Cubic Co11Pb5 from first principles

Co11Pb5 was built from Fe11Si5 (Pm-3m) by replacing Fe by Co, then replacing Si by Pb.

VASP relaxed the cell in PBEsol, with PBE PAW potentials (Co, Pb_d), a 450 eV cutoff, Gaussian smearing of 0.1 eV. That geometry also served for the hybrid HSE06 (our DFT code).

Computing times, on virtual CPUs of a shared AMD EPYC server
Method | k-points | One run
PBEsol (VASP) | 6×6×6 | not given
r2SCAN (our DFT code) | 6×6×6 | 80 s on 8 CPUs
HSE06 (our DFT code) | 6×6×6 | 83 s on 16 CPUs
PBEsol+DMFT (w2dynamics) | 6×6×6 | not given
One run is the wall time to compute the 16-atom cell from scratch, at fixed geometry with those k-points, plus any analysis of its bands, orbitals and charges, which differs between methods. DMFT's k-points and times are for primitive cells, which can have fewer atoms, and one run covers its bands and all the iterations of its loop.

A machine-learned potential finds that this structure, once disturbed, distorts and gains at least 147 meV per atom. The orbital moments come from the runs for the magnetic anisotropy, which add spin-orbit coupling to each method's collinear density on a finer k-mesh than the one listed (in the first method, 7×7×7), with the spins along a cube axis. The element is Co. Such a moment is a mean over its atoms, is positive along an atom's spin, and counts only what lies near the atom, in a way that differs between programs. In tests, PBEsol's were about right for Ni, but 25 to 40% below the measured ones for Fe and Co. HSE06 tends to make a metal's bands too wide and its moments too large, so a GGA is often nearer to measurement. The spins were started parallel, and another order may lie lower.

The crystal is cubic (Pm-3m). Its primitive cell in fractional coordinates:
a, b, c = 6.107, 6.107, 6.107 Å; α, β, γ = 90°, 90°, 90°
Pb 0 0 0
Pb 0.5 0.5 0.5
Pb 0.5 0 0
Pb 0 0.5 0
Pb 0 0 0.5
Co 0 0.5 0.5
Co 0.5 0 0.5
Co 0.5 0.5 0
Co 0.2591 0.2591 0.2591
Co 0.7409 0.7409 0.7409
Co 0.7409 0.2591 0.2591
Co 0.2591 0.7409 0.7409
Co 0.7409 0.7409 0.2591
Co 0.2591 0.2591 0.7409
Co 0.2591 0.7409 0.2591
Co 0.7409 0.2591 0.7409

At 0 K, PBEsol in our DFT code finds it unstable, with imaginary vibration at the zone centre (down to 43i cm⁻¹). In PBEsol it is unstable against its elements.

Formation energy (eV/atom): PBEsol gives 0.530
Spin moment per atom (μB): PBEsol gives 0.90, HSE06 gives 1.16
Volume per atom (Å³): PBEsol gives 14.23
Orbital moment of the most magnetic element (μB): PBEsol gives 0.103

It has no band gap in PBEsol, and the states at the Fermi level are mainly Co d. It has none in HSE06 either. Dynamical mean-field theory (PBEsol+DMFT in w2dynamics; U = 7.3 eV and J = 0.88 eV on Co d) describes the paramagnet at 600 K. Such results depend on U and J. The paramagnet is a metal whose quasiparticles are damped, so its mass enhancement is rough. It has a mass enhancement of 1.9 and unscreened d moments of up to 1.8 μB.